Trigonal CsS3Cl from first principles

This crystal was derived from CsO3Cl (R3m) by replacing O by S.

How was it computed?
Structure relaxed by PBEsol in the program VASP. Also run on that structure: the hybrid HSE06@PBE (GPAW).

Computing times, on virtual CPUs of a shared Intel Xeon server
Method | k-points | One run
PBEsol (VASP) | 6×6×6 | not given
HSE06@PBE (GPAW) | 3×3×3 | 66 s on 2 CPUs
One run is the wall time to compute the 5-atom cell from scratch, at fixed geometry with those k-points, plus any analysis of its bands, orbitals and charges, which differs between methods.

An atom moved by 1.3 Å as the cell relaxed, so its bonds may not be those that it was built with. The cell's proportions changed by 54% as it relaxed. A machine-learned potential finds that this structure, once disturbed, distorts and gains at least 99 meV per atom. The formation energy's elemental references include the S8 molecule.

Where are the atoms?
Trigonal, R3m (No. 160, hexagonal axes), with a = 6.941 Å, c = 14.019 Å
S 9b (0.1020, 0.2040, 0.1975)
Cl 3a (0, 0, 0.5632)
Cs 3a (0, 0, 0.9682)

What is known of its stability?
At 0 K, PBEsol finds it unstable, with imaginary vibration at the zone centre (down to 106i cm⁻¹).

What does the calculation predict?
Property | PBEsol | HSE06@PBE
Band gap (eV) | 1.74 | 2.98
Formation energy (eV/atom) | −0.398 | n/a
Volume per atom (Å³) | 39.00 | n/a
Mean electronic permittivity | 3.58 | n/a
Highest TO phonon at Γ (cm⁻¹) | 512 | n/a

In PBEsol the gap is nearly direct; the valence edge is mainly S p and Cl p; the conduction edge is mainly S p. LDA in the program Quantum ESPRESSO has no result, as its relaxation didn't settle in 14 steps. SCAN in the program VASP has no result, as its relaxation didn't settle in 14 steps.